Relaxed structures: Sr2NbTiO6

Shear strain was applied to Sr2NbTiO6 between [110] and [001]. The strain is the decrease of the right angle between them, in hundredths of a radian. Only the atoms relaxed in the strained cells.

Sr2NbTiO6 (P4/mmm), +0.75% shear strain between [110] and [001], relaxed in PBE (Quantum ESPRESSO):
{"group": "C2/m", "cell": {"a": 5.666, "b": 5.666, "c": 8.004, "beta": 90.43}, "sites": [["Nb", "2a", 0, 0, 0], ["O", "4e", 0.25, 0.25, 0], ["O", "4f", 0.25, 0.25, 0.5], ["O", "4i", 0, 0, 0.2514], ["Sr", "4i", 0.0006, 0.5, 0.7342], ["Ti", "2c", 0, 0, 0.5]]}

Sr2NbTiO6 (P4/mmm), +1.5% shear strain between [110] and [001], relaxed in PBE (Quantum ESPRESSO):
{"group": "C2/m", "cell": {"a": 5.666, "b": 5.666, "c": 8.005, "beta": 90.86}, "sites": [["Nb", "2a", 0, 0, 0], ["O", "4e", 0.25, 0.25, 0], ["O", "4f", 0.25, 0.25, 0.5], ["O", "4i", 0, 0, 0.2514], ["Sr", "4i", 0.0012, 0.5, 0.7341], ["Ti", "2c", 0, 0, 0.5]]}

Sr2NbTiO6 (P4/mmm), +2.25% shear strain between [110] and [001], relaxed in PBE (Quantum ESPRESSO):
{"group": "C2/m", "cell": {"a": 5.667, "b": 5.666, "c": 8.005, "beta": 91.29}, "sites": [["Nb", "2a", 0, 0, 0], ["O", "4e", 0.25, 0.25, 0], ["O", "4f", 0.25, 0.25, 0.5], ["O", "4i", 0, 0, 0.2514], ["Sr", "4i", 0.0017, 0.5, 0.7341], ["Ti", "2c", 0, 0, 0.5]]}
